Computed properties of MgTaO3 (Pm-3m)

This crystal was modelled from HgTaO3 (R-3c; itself made from AgTaO3 by substitution) by replacing Hg by Mg.

How was it computed?
The geometry is from PBE (VASP, 520 eV cutoff) under symmetry constraints. Values from the machine-learned potential SevenNet-0, SCAN (VASP) and PBEsol (GPAW) follow a separate relaxation.

Computing times, on virtual CPUs of a shared server
Method | k-points | One run
PBE (VASP) | 9×9×9 | not given
PBEsol (GPAW) | 9×9×9 | 65 s on 2 CPUs
SCAN (VASP) | 9×9×9 | not given
SevenNet-0 | n/a | under 1 s on 1 CPU
One run is the wall time to compute the 5-atom cell from scratch, at fixed geometry with those k-points, plus any analysis of its bands, orbitals and charges, which differs between methods.

A machine-learned potential finds that this structure, once disturbed, distorts and gains at least 283 meV per atom. The density of states is a broadened average over interpolated bands, and can be 20% or more from the value at the Fermi level itself.

Where are the atoms?
Cubic, Pm-3m (No. 221), with a = 4.000 Å
O 3d (0, 0, 1/2)
Ta 1a (0, 0, 0)
Mg 1b (1/2, 1/2, 1/2)

What does the calculation predict?
Formation energy (eV/atom): PBE gives −2.245, SevenNet-0 gives −2.234, SCAN gives −2.424, PBEsol gives −2.287
Volume per atom (Å³): PBE gives 12.80, SevenNet-0 gives 12.84, SCAN gives 12.43, PBEsol gives 12.51
Bulk modulus (GPa): PBE gives 195, SevenNet-0 gives 198
Density of states at E_F (states/eV per atom): PBE gives 0.31, SCAN gives 0.29, PBEsol gives 0.30
Shear modulus (GPa): PBE gives 40, SevenNet-0 gives 33
Highest phonon at Γ (cm⁻¹): PBE gives 616, SevenNet-0 gives 586

It has no band gap in PBE, and the states at the Fermi level are mainly Ta d.

What is known of its stability?
At 0 K, PBE finds it unstable, with imaginary vibration at the zone centre (down to 176i cm⁻¹).